Relaxed structures: K2MgZrO4

In K2MgZrO4, every Mg atom was replaced by Ca, Ni or Zn. Each began in the structure of K2MgZrO4, and the atoms and the lattice relaxed within its symmetry.

K2MgZrO4 (F-43m), unstable to distortion according to a learned potential, relaxed in PBE (GPAW):
{"group": "F-43m", "cell": {"a": 8.937}, "sites": [["K", "4b", 0, 0, 0.5], ["K", "4d", 0.25, 0.25, 0.75], ["Mg", "4a", 0, 0, 0], ["O", "16e", 0.1243, 0.1243, 0.1243], ["Zr", "4c", 0.25, 0.25, 0.25]]}
